Relaxed structures: Sc4Mn7Al

A uniaxial stress strained Sc4Mn7Al along [11-20]. Positive strain is tensile. The atoms and the rest of the lattice relaxed, so that the only stress is the imposed one.

Sc4Mn7Al (P-3m1), relaxed in r2SCAN (VASP):
{"group": "P-3m1", "cell": {"a": 4.858, "c": 8.267}, "sites": [["Al", "1b", 0, 0, 0.5], ["Mn", "1a", 0, 0, 0], ["Mn", "6i", 0.1713, 0.3426, 0.757], ["Sc", "2d", "1/3", "2/3", 0.0642], ["Sc", "2d", "1/3", "2/3", 0.4305]]}

Sc4Mn7Al (P-3m1), relaxed in PBEsol (VASP):
{"group": "P-3m1", "cell": {"a": 4.828, "c": 8.182}, "sites": [["Al", "1b", 0, 0, 0.5], ["Mn", "1a", 0, 0, 0], ["Mn", "6i", 0.1717, 0.3434, 0.7576], ["Sc", "2d", "1/3", "2/3", 0.0642], ["Sc", "2d", "1/3", "2/3", 0.4299]]}

Sc4Mn7Al (P-3m1), -1% uniaxial strain along [11-20], relaxed in r2SCAN (VASP):
{"group": "C2/m", "cell": {"a": 8.456, "b": 4.81, "c": 8.285, "beta": 90.03}, "sites": [["Al", "2c", 0, 0, 0.5], ["Mn", "2a", 0, 0, 0], ["Mn", "4i", 0.1708, 0, 0.2433], ["Mn", "8j", 0.0855, 0.2572, 0.7568], ["Sc", "4i", 0.1663, 0.5, 0.0641], ["Sc", "4i", 0.167, 0.5, 0.4301]]}

Sc4Mn7Al (P-3m1), -1% uniaxial strain along [11-20], relaxed in PBEsol (VASP):
{"group": "C2/m", "cell": {"a": 8.403, "b": 4.78, "c": 8.202, "beta": 90.05}, "sites": [["Al", "2c", 0, 0, 0.5], ["Mn", "2a", 0, 0, 0], ["Mn", "4i", 0.1709, 0, 0.2427], ["Mn", "8j", 0.0858, 0.258, 0.7574], ["Sc", "4i", 0.1664, 0.5, 0.0641], ["Sc", "4i", 0.167, 0.5, 0.4295]]}

Sc4Mn7Al (P-3m1), -2% uniaxial strain along [11-20], relaxed in r2SCAN (VASP):
{"group": "C2/m", "cell": {"a": 8.498, "b": 4.761, "c": 8.305, "beta": 90.05}, "sites": [["Al", "2c", 0, 0, 0.5], ["Mn", "2a", 0, 0, 0], ["Mn", "4i", 0.1705, 0, 0.2437], ["Mn", "8j", 0.0853, 0.2573, 0.7567], ["Sc", "4i", 0.1659, 0.5, 0.064], ["Sc", "4i", 0.1673, 0.5, 0.4296]]}

Sc4Mn7Al (P-3m1), -2% uniaxial strain along [11-20], relaxed in PBEsol (VASP):
{"group": "C2/m", "cell": {"a": 8.444, "b": 4.732, "c": 8.221, "beta": 90.09}, "sites": [["Al", "2c", 0, 0, 0.5], ["Mn", "2a", 0, 0, 0], ["Mn", "4i", 0.1704, 0, 0.2429], ["Mn", "8j", 0.0857, 0.2583, 0.7573], ["Sc", "4i", 0.166, 0.5, 0.0641], ["Sc", "4i", 0.1673, 0.5, 0.429]]}

Sc4Mn7Al (P-3m1), -3% uniaxial strain along [11-20], relaxed in r2SCAN (VASP):
{"group": "C2/m", "cell": {"a": 8.542, "b": 4.713, "c": 8.325, "beta": 90.07}, "sites": [["Al", "2c", 0, 0, 0.5], ["Mn", "2a", 0, 0, 0], ["Mn", "4i", 0.1705, 0, 0.244], ["Mn", "8j", 0.0851, 0.2572, 0.7568], ["Sc", "4i", 0.1655, 0.5, 0.064], ["Sc", "4i", 0.1676, 0.5, 0.429]]}

Sc4Mn7Al (P-3m1), -3% uniaxial strain along [11-20], relaxed in PBEsol (VASP):
{"group": "C2/m", "cell": {"a": 8.485, "b": 4.683, "c": 8.242, "beta": 90.12}, "sites": [["Al", "2c", 0, 0, 0.5], ["Mn", "2a", 0, 0, 0], ["Mn", "4i", 0.1702, 0, 0.2433], ["Mn", "8j", 0.0856, 0.2583, 0.7573], ["Sc", "4i", 0.1656, 0.5, 0.064], ["Sc", "4i", 0.1677, 0.5, 0.4284]]}

Sc4Mn7Al (P-3m1), -3% uniaxial strain along [11-20], other dimensions held, relaxed in r2SCAN (VASP):
{"group": "C2/m", "cell": {"a": 8.415, "b": 4.713, "c": 8.266, "beta": 90.0}, "sites": [["Al", "2c", 0, 0, 0.5], ["Mn", "2a", 0, 0, 0], ["Mn", "4i", 0.1706, 0, 0.7558], ["Mn", "8j", 0.0852, 0.2568, 0.2437], ["Sc", "4i", 0.166, 0.5, 0.936], ["Sc", "4i", 0.1674, 0.5, 0.5702]]}

Sc4Mn7Al (P-3m1), -3% uniaxial strain along [11-20], other dimensions held, relaxed in PBEsol (VASP):
{"group": "C2/m", "cell": {"a": 8.362, "b": 4.683, "c": 8.183, "beta": 90.0}, "sites": [["Al", "2c", 0, 0, 0.5], ["Mn", "2a", 0, 0, 0], ["Mn", "4i", 0.1707, 0, 0.7564], ["Mn", "8j", 0.0855, 0.2576, 0.2432], ["Sc", "4i", 0.166, 0.5, 0.936], ["Sc", "4i", 0.1675, 0.5, 0.5707]]}
